Relaxed structures: Te

One point defect at a time was put into pure Te: Te vacancy; F interstitial. The perfect cell has 27 atoms. Its lattice was held, and the atoms relaxed.

A neutral F interstitial in Te (P3121), 27-atom cell, relaxed in PBE (GPAW):
28
Lattice="0 7.8099 -5.9408 6.7636 3.905 5.9408 6.7636 -3.905 -5.9408" pbc="T T T"
Te 6.325 4.923 -9.893
Te 6.334 2.881 -7.914
Te 3.29 3.958 -6.127
Te 5.687 0.003 -5.933
Te 8.1 3.848 -5.948
Te 10.048 7.772 -5.746
Te 3.917 1.091 -3.999
Te 1.716 4.937 -3.994
Te 6.19 4.87 -4.035
Te 8.465 1.025 -3.938
Te 10.701 4.892 -3.885
Te 3.921 8.848 -3.943
Te 8.109 8.839 -3.939
F 10.687 7.828 -2.96
Te 3.937 -0.969 -2.043
Te 1.704 2.889 -1.99
Te 6.172 2.893 -2.004
Te 3.923 6.787 -1.983
Te 8.111 6.797 -1.99
Te 8.474 -1.022 -1.936
Te 10.68 2.831 -1.929
Te 5.69 0.026 -0.029
Te 1.339 0.071 0.024
Te 3.456 3.911 0.007
Te 7.924 3.912 0.007
Te 5.693 7.801 0.042
Te 6.172 4.931 2.018
Te 6.191 2.955 4.05
